Relaxed structures: LaCuO3

In LaCuO3, one Cu atom in 8 was replaced by Zn or Pd. All runs used one cell of 40 atoms, in which the atoms and the lattice relaxed.

LaCuO3 (Imma), relaxed in r2SCAN+rVV10:
{"group": "Imma", "cell": {"a": 5.403, "b": 7.637, "c": 5.491}, "sites": [["Cu", "4a", 0, 0, 0], ["La", "4e", 0, 0.25, 0.5019], ["O", "4e", 0, 0.25, 0.0553], ["O", "8g", 0.25, 0.029, 0.75]]}

LaCuO3 (Imma), relaxed in HSE06:
{"group": "Imma", "cell": {"a": 5.411, "b": 7.662, "c": 5.509}, "sites": [["Cu", "4a", 0, 0, 0], ["La", "4e", 0, 0.25, 0.5036], ["O", "4e", 0, 0.25, 0.0616], ["O", "8g", 0.25, 0.0332, 0.75]]}

Zn substituting for Cu in LaCuO3 (Imma), 1 in 8, relaxed in r2SCAN:
{"group": "C2/m", "cell": {"a": 11.045, "b": 10.854, "c": 9.46, "beta": 125.65}, "sites": [["Cu", "2d", 0, 0.5, 0.5], ["Cu", "4f", 0.25, 0.25, 0.5], ["Cu", "4g", 0, 0.2495, 0], ["Cu", "4i", 0.2499, 0.5, 0], ["La", "4i", 0.1243, 0.5, 0.2492], ["La", "4i", 0.1263, 0, 0.2502], ["La", "8j", 0.1276, 0.2504, 0.7507], ["O", "4i", 0.097, 0, 0.7545], ["O", "4i", 0.0991, 0.5, 0.7544], ["O", "8j", 0.0937, 0.248, 0.2485], ["O", "8j", 0.1381, 0.3764, 0.5292], ["O", "8j", 0.1397, 0.3746, 0.0311], ["O", "8j", 0.141, 0.1256, 0.0327], ["O", "8j", 0.1476, 0.1289, 0.5344], ["Zn", "2c", 0, 0, 0.5]]}

Zn substituting for Cu in LaCuO3 (Imma), 1 in 8, relaxed in PBEsol:
{"group": "C2/m", "cell": {"a": 11.021, "b": 10.777, "c": 9.412, "beta": 125.73}, "sites": [["Cu", "2d", 0, 0.5, 0.5], ["Cu", "4f", 0.25, 0.25, 0.5], ["Cu", "4g", 0, 0.2495, 0], ["Cu", "4i", 0.2499, 0.5, 0.9998], ["La", "4i", 0.1245, 0.5, 0.2491], ["La", "4i", 0.1268, 0, 0.2505], ["La", "8j", 0.128, 0.2505, 0.7508], ["O", "4i", 0.0949, 0, 0.7545], ["O", "4i", 0.0966, 0.5, 0.7534], ["O", "8j", 0.0916, 0.2478, 0.2488], ["O", "8j", 0.1399, 0.3761, 0.532], ["O", "8j", 0.1411, 0.3747, 0.0337], ["O", "8j", 0.1426, 0.1256, 0.0357], ["O", "8j", 0.1489, 0.1283, 0.5374], ["Zn", "2c", 0, 0, 0.5]]}

Zn substituting for Cu in LaCuO3 (Imma), 1 in 8, relaxed in r2SCAN+rVV10:
{"group": "C2/m", "cell": {"a": 11.002, "b": 10.818, "c": 9.423, "beta": 125.64}, "sites": [["Cu", "2d", 0, 0.5, 0.5], ["Cu", "4f", 0.25, 0.25, 0.5], ["Cu", "4g", 0, 0.2496, 0], ["Cu", "4i", 0.2498, 0.5, 0.9998], ["La", "4i", 0.1242, 0.5, 0.2492], ["La", "4i", 0.1261, 0, 0.2502], ["La", "8j", 0.1272, 0.2504, 0.7507], ["O", "4i", 0.0983, 0, 0.7544], ["O", "4i", 0.1002, 0.5, 0.7538], ["O", "8j", 0.0953, 0.2481, 0.2486], ["O", "8j", 0.1375, 0.3762, 0.5275], ["O", "8j", 0.1389, 0.3746, 0.0293], ["O", "8j", 0.1401, 0.1256, 0.031], ["O", "8j", 0.1465, 0.1287, 0.5326], ["Zn", "2c", 0, 0, 0.5]]}

Zn substituting for Cu in LaCuO3 (Imma), 1 in 8, relaxed in HSE06 (doubtful: the cells may differ in a second way, such as a distortion that only some of them made, so their differences needn't come from the stated change):
{"group": "C2/m", "cell": {"a": 11.085, "b": 10.76, "c": 9.482, "beta": 123.09}, "sites": [["Cu", "2d", 0, 0.5, 0.5], ["Cu", "4f", 0.25, 0.25, 0.5], ["Cu", "4g", 0, 0.2502, 0], ["Cu", "4i", 0.2431, 0, 0.992], ["La", "4i", 0.1205, 0.5, 0.2437], ["La", "4i", 0.1217, 0, 0.247], ["La", "8j", 0.115, 0.2521, 0.7448], ["O", "4i", 0.1647, 0, 0.7644], ["O", "4i", 0.1783, 0.5, 0.7857], ["O", "8j", 0.091, 0.1294, 0.9507], ["O", "8j", 0.0931, 0.3835, 0.4535], ["O", "8j", 0.0947, 0.3713, 0.9577], ["O", "8j", 0.1078, 0.1304, 0.4556], ["O", "8j", 0.1806, 0.2525, 0.2755], ["Zn", "2c", 0, 0, 0.5]]}

Pd substituting for Cu in LaCuO3 (Imma), 1 in 8, relaxed in r2SCAN:
{"group": "C2/m", "cell": {"a": 11.103, "b": 10.881, "c": 9.503, "beta": 125.74}, "sites": [["Cu", "2d", 0, 0.5, 0.5], ["Cu", "4f", 0.25, 0.25, 0.5], ["Cu", "4g", 0, 0.249, 0], ["Cu", "4i", 0.2496, 0, 0.9992], ["La", "4i", 0.119, 0.5, 0.2444], ["La", "4i", 0.1338, 0, 0.2494], ["La", "8j", 0.1277, 0.2516, 0.7536], ["O", "4i", 0.0831, 0, 0.7512], ["O", "4i", 0.0996, 0.5, 0.7518], ["O", "8j", 0.0938, 0.2466, 0.2505], ["O", "8j", 0.1384, 0.3754, 0.5289], ["O", "8j", 0.1397, 0.3753, 0.0306], ["O", "8j", 0.1427, 0.1262, 0.0336], ["O", "8j", 0.1516, 0.126, 0.5504], ["Pd", "2c", 0, 0, 0.5]]}

Pd substituting for Cu in LaCuO3 (Imma), 1 in 8, relaxed in PBEsol:
{"group": "C2/m", "cell": {"a": 11.07, "b": 10.795, "c": 9.455, "beta": 125.77}, "sites": [["Cu", "2d", 0, 0.5, 0.5], ["Cu", "4f", 0.25, 0.25, 0.5], ["Cu", "4g", 0, 0.2489, 0], ["Cu", "4i", 0.2491, 0, 0.9982], ["La", "4i", 0.1181, 0.5, 0.2434], ["La", "4i", 0.1351, 0, 0.2496], ["La", "8j", 0.1282, 0.2517, 0.7543], ["O", "4i", 0.0801, 0, 0.7505], ["O", "4i", 0.0989, 0.5, 0.7519], ["O", "8j", 0.0922, 0.2466, 0.2504], ["O", "8j", 0.1394, 0.375, 0.531], ["O", "8j", 0.1406, 0.3754, 0.0324], ["O", "8j", 0.144, 0.1263, 0.0353], ["O", "8j", 0.1539, 0.1255, 0.5547], ["Pd", "2c", 0, 0, 0.5]]}

Pd substituting for Cu in LaCuO3 (Imma), 1 in 8, relaxed in r2SCAN+rVV10:
{"group": "C2/m", "cell": {"a": 11.068, "b": 10.844, "c": 9.465, "beta": 125.78}, "sites": [["Cu", "2c", 0, 0, 0.5], ["Cu", "4f", 0.25, 0.25, 0.5], ["Cu", "4g", 0, 0.249, 0], ["Cu", "4i", 0.2497, 0.5, 0.9992], ["La", "4i", 0.1159, 0, 0.2495], ["La", "4i", 0.1259, 0.5, 0.2445], ["La", "8j", 0.1262, 0.2485, 0.7535], ["O", "4i", 0.151, 0, 0.752], ["O", "4i", 0.1676, 0.5, 0.7516], ["O", "8j", 0.1021, 0.3739, 0.451], ["O", "8j", 0.1097, 0.3753, 0.9705], ["O", "8j", 0.1098, 0.1262, 0.9678], ["O", "8j", 0.1103, 0.1246, 0.4729], ["O", "8j", 0.1557, 0.2465, 0.2506], ["Pd", "2d", 0, 0.5, 0.5]]}

Pd substituting for Cu in LaCuO3 (Imma), 1 in 8, relaxed in HSE06 (doubtful: the cells may differ in a second way, such as a distortion that only some of them made, so their differences needn't come from the stated change):
{"group": "C2/m", "cell": {"a": 11.165, "b": 10.841, "c": 9.409, "beta": 123.32}, "sites": [["Cu", "2d", 0, 0.5, 0.5], ["Cu", "4f", 0.25, 0.25, 0.5], ["Cu", "4g", 0, 0.2506, 0], ["Cu", "4i", 0.2415, 0, 0.9862], ["La", "4i", 0.1108, 0.5, 0.2403], ["La", "4i", 0.1189, 0, 0.2366], ["La", "8j", 0.1206, 0.2551, 0.7505], ["O", "4i", 0.1662, 0, 0.7468], ["O", "4i", 0.1769, 0.5, 0.787], ["O", "8j", 0.0896, 0.3813, 0.4519], ["O", "8j", 0.0932, 0.1265, 0.4398], ["O", "8j", 0.0951, 0.1289, 0.9576], ["O", "8j", 0.1005, 0.3713, 0.9663], ["O", "8j", 0.18, 0.2535, 0.2771], ["Pd", "2c", 0, 0, 0.5]]}
